Relaxed structures: K4AgAuP2

The Ag and Au atoms of K4AgAuP2 were arranged in different patterns on the sites that they share. All patterns used one cell of 24 atoms with 6 of these sites, and the atoms and the lattice relaxed.

K4AgAuP2 (C2/m), C2/m order with 100% unlike pairs, relaxed in PBEsol (GPAW):
{"group": "C2/m", "cell": {"a": 7.54, "b": 9.724, "c": 5.933, "beta": 90.2}, "sites": [["Ag", "2d", 0, 0.5, 0.5], ["Au", "2b", 0, 0.5, 0], ["K", "8j", 0.1424, 0.1719, 0.2473], ["P", "4i", 0.2469, 0, 0.7513]]}

K4AgAuP2 (C2/m), C2/m order with 33% unlike pairs, relaxed in PBEsol (GPAW):
{"group": "C2/m", "cell": {"a": 14.065, "b": 9.728, "c": 9.619, "beta": 96.18}, "sites": [["Ag", "2a", 0, 0, 0], ["Ag", "4i", 0.1632, 0, 0.8369], ["Au", "2d", 0, 0.5, 0.5], ["Au", "4i", 0.1705, 0.5, 0.328], ["K", "8j", 0.0391, 0.1734, 0.3241], ["K", "8j", 0.1314, 0.3283, 0.0123], ["K", "8j", 0.2009, 0.3293, 0.6518], ["P", "4i", 0.0017, 0.5, 0.2499], ["P", "4i", 0.1631, 0, 0.5845], ["P", "4i", 0.1682, 0, 0.0893]]}
